Relaxed structures: GaAl2PAs2

Films of GaAl2PAs2 were cut with (010) or (100) faces. Each has the bulk's composition, and bare surfaces. Indices refer to the conventional cell of the ordered crystal (Imm2). The in-plane lattice was held at the bulk's, and all atoms relaxed.

The (010) surface of GaAl2PAs2 (Imm2), 12.0 Å film, relaxed in PBE (VASP):
12
Lattice="4.0043 0 0 0 5.6549 0 0 0 22.9959" pbc="T T F"
As 0 1.351 6.249
Al 2.002 2.524 7.011
Ga 0 0.05 8.389
P 2.002 4.339 8.51
As 0 1.498 10.451
Al 2.002 2.962 10.479
Al 0 0.134 12.517
As 2.002 4.325 12.545
P 0 1.511 14.486
Ga 2.002 2.878 14.607
Al 0 5.351 15.985
As 2.002 4.178 16.747

The (100) surface of GaAl2PAs2 (Imm2), 8.0 Å film, relaxed in PBE (VASP):
24
Lattice="12.0024 0 0 0 5.6549 0 0 0 19.0023" pbc="T T F"
As 2.001 4.256 6.216
As 10.001 4.256 6.216
P 6.001 4.258 6.358
Ga 0 3.049 6.988
Al 4.047 3.14 6.991
Al 7.955 3.14 6.991
Ga 6.001 5.446 8.426
Al 1.953 5.525 8.354
Al 10.05 5.525 8.354
P 0 1.258 8.535
As 3.998 1.278 8.564
As 8.005 1.278 8.564
As 2.003 4.105 10.439
As 9.999 4.105 10.439
P 6.001 4.086 10.468
Ga 0 2.619 10.576
Al 4.049 2.698 10.649
Al 7.954 2.698 10.649
Ga 6.001 0.222 12.014
Al 1.954 0.313 12.012
Al 10.048 0.313 12.012
P 0 1.431 12.644
As 4 1.429 12.786
As 8.002 1.429 12.786
